Relaxed structures: ScAlN2

In ScAlN2, every Sc atom was replaced by Ga, Y or In. Each began in the structure of ScAlN2, and the atoms and the lattice relaxed within its symmetry.

ScAlN2 (Pm), relaxed in PBEsol (VASP):
{"group": "Pm", "cell": {"a": 5.248, "b": 3.03, "c": 7.387, "beta": 90.13}, "sites": [["Al", "1a", 0.6663, 0, 0.6697], ["Al", "1a", 0.9956, 0, 0.0001], ["Al", "1b", 0.5027, 0.5, 0.9953], ["N", "1a", 0.3452, 0, 0.8452], ["N", "1a", 0.6676, 0, 0.1504], ["N", "1a", 0.9941, 0, 0.5051], ["N", "1b", 0.1662, 0.5, 0.149], ["N", "1b", 0.5087, 0.5, 0.51], ["N", "1b", 0.8194, 0.5, 0.8391], ["Sc", "1a", 0.3348, 0, 0.3296], ["Sc", "1b", 0.1663, 0.5, 0.6784], ["Sc", "1b", 0.8332, 0.5, 0.3282]]}

GaAlN2 (Pm), relaxed in PBEsol (VASP):
{"group": "Pm", "cell": {"a": 5.067, "b": 2.925, "c": 7.168, "beta": 90.0}, "sites": [["Al", "1a", 0.6665, 0, 0.6699], ["Al", "1a", 0.9999, 0, 0.9978], ["Al", "1b", 0.5001, 0.5, 0.9993], ["Ga", "1a", 0.3336, 0, 0.3329], ["Ga", "1b", 0.1667, 0.5, 0.6696], ["Ga", "1b", 0.8332, 0.5, 0.3306], ["N", "1a", 0.3382, 0, 0.839], ["N", "1a", 0.6666, 0, 0.1583], ["N", "1a", 0.995, 0, 0.5026], ["N", "1b", 0.1667, 0.5, 0.1579], ["N", "1b", 0.505, 0.5, 0.5061], ["N", "1b", 0.8285, 0.5, 0.8361]]}

InAlN2 (Pm), relaxed in PBEsol (VASP):
{"group": "Pm", "cell": {"a": 5.366, "b": 3.076, "c": 7.614, "beta": 90.07}, "sites": [["Al", "1a", 0.6653, 0, 0.6768], ["Al", "1a", 0.9921, 0, 0.9981], ["Al", "1b", 0.5027, 0.5, 0.9922], ["In", "1a", 0.3341, 0, 0.3292], ["In", "1b", 0.1671, 0.5, 0.6784], ["In", "1b", 0.8309, 0.5, 0.3278], ["N", "1a", 0.358, 0, 0.8478], ["N", "1a", 0.6654, 0, 0.1405], ["N", "1a", 0.9834, 0, 0.5099], ["N", "1b", 0.1647, 0.5, 0.1369], ["N", "1b", 0.5155, 0.5, 0.5201], ["N", "1b", 0.8208, 0.5, 0.8423]]}

YAlN2 (Pm), held on the lattice of ScAlN2, relaxed in PBEsol (VASP):
{"group": "Pm", "cell": {"a": 5.248, "b": 3.03, "c": 7.387, "beta": 90.13}, "sites": [["Al", "1a", 0.6658, 0, 0.6738], ["Al", "1a", 0.9877, 0, 0.9976], ["Al", "1b", 0.506, 0.5, 0.992], ["N", "1a", 0.3646, 0, 0.8531], ["N", "1a", 0.6662, 0, 0.1364], ["N", "1a", 0.9873, 0, 0.5113], ["N", "1b", 0.1651, 0.5, 0.1297], ["N", "1b", 0.5148, 0.5, 0.5195], ["N", "1b", 0.8096, 0.5, 0.8439], ["Y", "1a", 0.3339, 0, 0.3275], ["Y", "1b", 0.1666, 0.5, 0.6923], ["Y", "1b", 0.8324, 0.5, 0.3229]]}
